Computed properties of K2BaSnI6 (R3)

The starting structure is a calculated one from the Alexandria database (agm004958560).

How was it computed?
We optimised the atoms and lattice with plane-wave HSE06 in VASP, keeping the symmetry. For comparison we relaxed it with r2SCAN (VASP) and the machine-learned potential PET-OMat-S.

Computing times, on virtual CPUs of a shared Intel Xeon server
Method | k-points | One run
HSE06 (VASP) | 2×2×2 | not given
r2SCAN (VASP) | 4×4×4 | not given
rSCAN (GPAW) | 4×4×4 | 10 min on 8 CPUs
TASK (VASP) | 4×4×4 | not given
revM06 (VASP) | 2×2×2 | not given
PET-OMat-S | n/a | under 1 s on 1 CPU
One run is the wall time to compute the 10-atom cell from scratch, at fixed geometry with those k-points, plus any analysis of its bands, orbitals and charges, which differs between methods. Semilocal runs correct the energies, forces and stresses of HSE06 (VASP) for a coarse k-mesh, and a single run's time leaves them out.

Spin-orbit coupling is left out of the properties listed below, though the crystal holds I. The formation energy's elemental references include the I2 molecule. The HSE06 k-mesh is coarse, which can put its gap about 0.05 eV off.

Where are the atoms?
The crystal is trigonal (R3). Its primitive cell in POSCAR format:
K2BaSnI6
1.0
4.3574 2.5158 7.5488
-4.3574 2.5158 7.5488
0 -5.0315 7.5488
K Sn I Ba
2 1 6 1
Direct
0.0009 0.0009 0.0009
0.505 0.505 0.505
0.3005 0.3005 0.3005
0.5641 0.9389 0.1774
0.9389 0.1774 0.5641
0.1774 0.5641 0.9389
0.4151 0.0888 0.6606
0.0888 0.6606 0.4151
0.6606 0.4151 0.0888
0.797 0.797 0.797

What is known of its stability?
At 0 K, PET-OMat-S finds no imaginary vibration at the zone centre.

What does the calculation predict?
Property | Method and value
Band gap (eV) | HSE06 gives 3.63, r2SCAN gives 3.22
Formation energy (eV/atom) | HSE06 gives −1.463, r2SCAN gives −1.574, PET-OMat-S gives −1.398
Volume per atom (Å³) | HSE06 gives 49.65, r2SCAN gives 49.14, PET-OMat-S gives 50.58
Bulk modulus (GPa) | PET-OMat-S gives 13

In HSE06 the gap is nearly direct; the valence edge is mainly I p and Sn s. revM06 typically makes a semiconductor's gap 1.3 eV too wide. The hybrid revM06 in the program VASP disagrees on the band gap, giving 5.22 eV.